Relaxed structures: GaAs

Biaxial strain was applied to GaAs in the (001) plane. Positive strain is tensile. The atoms and the rest of the lattice relaxed, so that the only stress is the imposed one.

GaAs (F-43m), +1.5% biaxial strain in the (001) plane, relaxed in LAK (VASP):
{"group": "I-4m2", "cell": {"a": 4.133, "c": 5.693}, "sites": [["As", "2d", 0, 0.5, 0.75], ["Ga", "2a", 0, 0, 0]]}

GaAs (F-43m), +3% biaxial strain in the (001) plane, relaxed in PBE (ABINIT):
{"group": "I-4m2", "cell": {"a": 4.185, "c": 5.603}, "sites": [["As", "2c", 0, 0.5, 0.25], ["Ga", "2a", 0, 0, 0]]}

GaAs (F-43m), +3% biaxial strain in the (001) plane, relaxed in LAK (VASP):
{"group": "I-4m2", "cell": {"a": 4.194, "c": 5.621}, "sites": [["As", "2c", 0, 0.5, 0.25], ["Ga", "2a", 0, 0, 0]]}

GaAs (F-43m), +4.5% biaxial strain in the (001) plane, relaxed in PBE (ABINIT):
{"group": "I-4m2", "cell": {"a": 4.246, "c": 5.527}, "sites": [["As", "2d", 0, 0.5, 0.75], ["Ga", "2a", 0, 0, 0]]}

GaAs (F-43m), +4.5% biaxial strain in the (001) plane, relaxed in LAK (VASP):
{"group": "I-4m2", "cell": {"a": 4.255, "c": 5.552}, "sites": [["As", "2c", 0, 0.5, 0.25], ["Ga", "2a", 0, 0, 0]]}

GaAs (F-43m), +4.5% biaxial strain in the (001) plane, other dimensions held, relaxed in PBE (ABINIT):
{"group": "I-4m2", "cell": {"a": 4.246, "c": 5.747}, "sites": [["As", "2d", 0, 0.5, 0.75], ["Ga", "2a", 0, 0, 0]]}

GaAs (F-43m), +4.5% biaxial strain in the (001) plane, other dimensions held, relaxed in LAK (VASP):
{"group": "I-4m2", "cell": {"a": 4.255, "c": 5.759}, "sites": [["As", "2c", 0, 0.5, 0.25], ["Ga", "2a", 0, 0, 0]]}
